Relaxed structures: Hf2Pt3

In Hf2Pt3, a fraction x of the Hf atoms was replaced by Ti. Every composition used one cell of 10 atoms with 4 of these sites, and the atoms and the lattice relaxed.

Hf2Pt3 (Fmmm), relaxed in r2SCAN (VASP):
{"group": "Fmmm", "cell": {"a": 4.881, "b": 4.891, "c": 14.689}, "sites": [["Hf", "8i", 0, 0, 0.3891], ["Pt", "4a", 0, 0, 0], ["Pt", "8i", 0, 0, 0.1943]]}

Hf2Pt3 (Fmmm), relaxed in PBEsol (VASP):
{"group": "Fmmm", "cell": {"a": 4.858, "b": 4.868, "c": 14.553}, "sites": [["Hf", "8i", 0, 0, 0.3894], ["Pt", "4a", 0, 0, 0], ["Pt", "8i", 0, 0, 0.1951]]}

Hf3TiPt6 (Amm2), relaxed in PBEsol (VASP):
{"group": "Amm2", "cell": {"a": 4.822, "b": 4.815, "c": 14.45}, "sites": [["Hf", "2a", 0, 0, 0.393], ["Hf", "2b", 0.5, 0, 0.1099], ["Hf", "2b", 0.5, 0, 0.8897], ["Pt", "2a", 0, 0, 0.1928], ["Pt", "2a", 0, 0, 0.8008], ["Pt", "2a", 0, 0, 0.9997], ["Pt", "2b", 0.5, 0, 0.3052], ["Pt", "2b", 0.5, 0, 0.5013], ["Pt", "2b", 0.5, 0, 0.6934], ["Ti", "2a", 0, 0, 0.6143]]}

HfTiPt3 (Cmcm), relaxed in PBEsol (VASP):
{"group": "Cmcm", "cell": {"a": 4.765, "b": 14.338, "c": 4.779}, "sites": [["Hf", "4c", 0, 0.3564, 0.25], ["Pt", "4c", 0, 0.0528, 0.75], ["Pt", "4c", 0, 0.2482, 0.75], ["Pt", "4c", 0, 0.4423, 0.75], ["Ti", "4c", 0, 0.136, 0.25]]}

HfTi3Pt6 (Amm2), relaxed in PBEsol (VASP):
{"group": "Amm2", "cell": {"a": 4.722, "b": 4.716, "c": 14.238}, "sites": [["Hf", "2a", 0, 0, 0.6058], ["Pt", "2a", 0, 0, 0.0001], ["Pt", "2a", 0, 0, 0.1971], ["Pt", "2a", 0, 0, 0.8097], ["Pt", "2b", 0.5, 0, 0.306], ["Pt", "2b", 0.5, 0, 0.4981], ["Pt", "2b", 0.5, 0, 0.6958], ["Ti", "2a", 0, 0, 0.387], ["Ti", "2b", 0.5, 0, 0.1104], ["Ti", "2b", 0.5, 0, 0.89]]}

Ti2Pt3 (Fmmm), relaxed in r2SCAN (VASP):
{"group": "Fmmm", "cell": {"a": 4.688, "b": 4.696, "c": 14.272}, "sites": [["Pt", "4a", 0, 0, 0], ["Pt", "8i", 0, 0, 0.1928], ["Ti", "8i", 0, 0, 0.3903]]}

Ti2Pt3 (Fmmm), relaxed in PBEsol (VASP):
{"group": "Fmmm", "cell": {"a": 4.662, "b": 4.668, "c": 14.126}, "sites": [["Pt", "4a", 0, 0, 0], ["Pt", "8i", 0, 0, 0.1935], ["Ti", "8i", 0, 0, 0.3907]]}
